Relaxed structures: CaNiIn2

The outermost plane of In on both faces of a (001) film of CaNiIn2 was replaced by Al, Cd or Sn. The film has 8 atoms in its cell. They relaxed, at the in-plane lattice that an earlier step gave it.

A (001) film of CaNiIn2, about 8 Å thick, relaxed in PBEsol (our DFT code):
8
Lattice="5.592 -0.0001 0 -1.6338 3.9502 0 0 0 19.7215" pbc="T T F"
In 0.722 2.612 6.587
Ni 2.066 0.855 7.947
Ca 3.41 3.723 7.852
In 0.607 2.564 9.562
In 3.352 1.386 10.16
Ni 1.892 3.095 11.775
Ca 0.548 0.227 11.87
In 3.236 1.338 13.134

A (001) film of CaNiIn2, about 8 Å thick, relaxed in r2SCAN (VASP):
8
Lattice="5.592 -0.0001 0 -1.6338 3.9502 0 0 0 19.7215" pbc="T T F"
In 0.753 2.624 6.541
Ca 3.432 3.732 7.81
Ni 2.093 0.866 7.914
In 0.616 2.568 9.546
In 3.342 1.382 10.175
Ni 1.865 3.084 11.808
Ca 0.526 0.218 11.912
In 3.205 1.326 13.18

A (001) film of CaNiIn2, about 8 Å thick, relaxed in AM05 (SIESTA):
8
Lattice="5.592 -0.0001 0 -1.6338 3.9502 0 0 0 19.7215" pbc="T T F"
In 0.691 2.599 6.555
Ni 2.046 0.846 7.947
Ca 3.388 3.714 7.869
In 0.599 2.561 9.556
In 3.36 1.39 10.165
Ni 1.912 3.104 11.774
Ca 0.57 0.236 11.853
In 3.267 1.351 13.167

A (001) film of CaNiIn2, about 8 Å thick, with Al for the outermost In, relaxed in PBEsol (our DFT code):
8
Lattice="5.592 -0.0001 0 -1.6338 3.9502 0 0 0 19.5688" pbc="T T F"
Al 0.783 2.637 6.802
Ca 3.441 3.736 7.736
Ni 2.038 0.843 7.821
In 0.624 2.571 9.547
In 3.334 1.379 10.021
Ni 1.92 3.107 11.748
Ca 0.517 0.214 11.833
Al 3.175 1.313 12.767

A (001) film of CaNiIn2, about 8 Å thick, with Al for the outermost In, relaxed in r2SCAN (VASP):
8
Lattice="5.592 -0.0001 0 -1.6338 3.9502 0 0 0 19.5688" pbc="T T F"
Al 0.832 2.657 6.773
Ca 3.479 3.752 7.695
Ni 2.078 0.859 7.781
In 0.635 2.575 9.528
In 3.323 1.375 10.041
Ni 1.88 3.091 11.788
Ca 0.48 0.198 11.874
Al 3.127 1.293 12.796

A (001) film of CaNiIn2, about 8 Å thick, with Al for the outermost In, relaxed in AM05 (SIESTA):
8
Lattice="5.592 -0.0001 0 -1.6338 3.9502 0 0 0 19.5688" pbc="T T F"
Al 0.768 2.631 6.779
Ca 3.43 3.732 7.738
Ni 2.028 0.839 7.809
In 0.619 2.569 9.544
In 3.339 1.381 10.025
Ca 0.528 0.218 11.83
Ni 1.93 3.111 11.76
Al 3.19 1.319 12.79

A (001) film of CaNiIn2, about 8 Å thick, with Cd for the outermost In, relaxed in PBEsol (our DFT code):
8
Lattice="5.592 -0.0001 0 -1.6338 3.9502 0 0 0 19.5688" pbc="T T F"
Cd 0.679 2.594 6.472
Ca 3.356 3.701 7.749
Ni 2.041 0.844 7.908
In 0.6 2.561 9.457
In 3.358 1.389 10.112
Ni 1.917 3.106 11.66
Ca 0.602 0.249 11.819
Cd 3.279 1.356 13.097

A (001) film of CaNiIn2, about 8 Å thick, with Cd for the outermost In, relaxed in r2SCAN (VASP):
8
Lattice="5.592 -0.0001 0 -1.6338 3.9502 0 0 0 19.5688" pbc="T T F"
Cd 0.711 2.607 6.408
Ca 3.375 3.709 7.714
Ni 2.061 0.852 7.876
In 0.612 2.566 9.444
In 3.346 1.384 10.125
Ni 1.898 3.098 11.693
Ca 0.584 0.241 11.855
Cd 3.247 1.343 13.161

A (001) film of CaNiIn2, about 8 Å thick, with Cd for the outermost In, relaxed in AM05 (SIESTA):
8
Lattice="5.592 -0.0001 0 -1.6338 3.9502 0 0 0 19.5688" pbc="T T F"
Cd 0.651 2.582 6.441
Ca 3.337 3.693 7.761
Ni 2.026 0.838 7.885
In 0.591 2.557 9.461
In 3.368 1.393 10.107
Ni 1.932 3.112 11.684
Ca 0.622 0.257 11.807
Cd 3.307 1.368 13.128

A (001) film of CaNiIn2, about 8 Å thick, with Sn for the outermost In, relaxed in PBEsol (our DFT code):
8
Lattice="5.592 -0.0001 0 -1.6338 3.9502 0 0 0 19.5688" pbc="T T F"
Sn 0.838 2.659 6.579
Ca 3.507 3.763 7.73
Ni 2.158 0.893 7.836
In 0.593 2.558 9.491
In 3.365 1.392 10.077
Ni 1.8 3.057 11.733
Ca 0.451 0.187 11.839
Sn 3.12 1.291 12.99

A (001) film of CaNiIn2, about 8 Å thick, with Sn for the outermost In, relaxed in r2SCAN (VASP):
8
Lattice="5.592 -0.0001 0 -1.6338 3.9502 0 0 0 19.5688" pbc="T T F"
Sn 0.844 2.662 6.546
Ca 3.515 3.767 7.672
Ni 2.168 0.897 7.819
In 0.598 2.56 9.478
In 3.361 1.39 10.091
Ni 1.79 3.053 11.75
Ca 0.443 0.183 11.897
Sn 3.114 1.288 13.023

A (001) film of CaNiIn2, about 8 Å thick, with Sn for the outermost In, relaxed in AM05 (SIESTA):
8
Lattice="5.592 -0.0001 0 -1.6338 3.9502 0 0 0 19.5688" pbc="T T F"
Sn 0.829 2.656 6.542
Ca 3.495 3.759 7.747
Ni 2.147 0.888 7.83
In 0.588 2.556 9.484
In 3.37 1.394 10.085
Ni 1.811 3.062 11.739
Ca 0.463 0.191 11.821
Sn 3.13 1.294 13.026
